Relaxed structures: WS2

The crystal structure of WS2 at 0.5 GPa was changed from R3m to trigonal prismatic (2H), octahedral (1T) or pyrite. The composition was held, and the atoms and the lattice relaxed at 0.5 GPa within each structure's symmetry.

WS2 (R3m), at 0.5 GPa, relaxed in rev-vdW-DF2 (VASP):
{"group": "R3m", "cell": {"a": 3.169, "c": 18.375}, "sites": [["S", "3a", 0, 0, 0.5802], ["S", "3a", 0, 0, 0.7518], ["W", "3a", 0, 0, 0.9993]]}

WS2 (P63/mmc), at 0.5 GPa, relaxed in rev-vdW-DF2 (VASP):
{"group": "P6_3/mmc", "cell": {"a": 3.166, "c": 12.296}, "sites": [["S", "4f", "1/3", "2/3", 0.6217], ["W", "2c", "1/3", "2/3", 0.25]]}

WS2 (P-3m1), at 0.5 GPa, relaxed in rev-vdW-DF2 (VASP):
{"group": "P-3m1", "cell": {"a": 3.2, "c": 5.978}, "sites": [["S", "2d", "1/3", "2/3", 0.2634], ["W", "1a", 0, 0, 0]]}

WS2 (Pa-3), at 0.5 GPa, relaxed in rev-vdW-DF2 (VASP):
{"group": "Pa-3", "cell": {"a": 5.891}, "sites": [["S", "8c", 0.1416, 0.6416, 0.8584], ["W", "4a", 0, 0, 0]]}
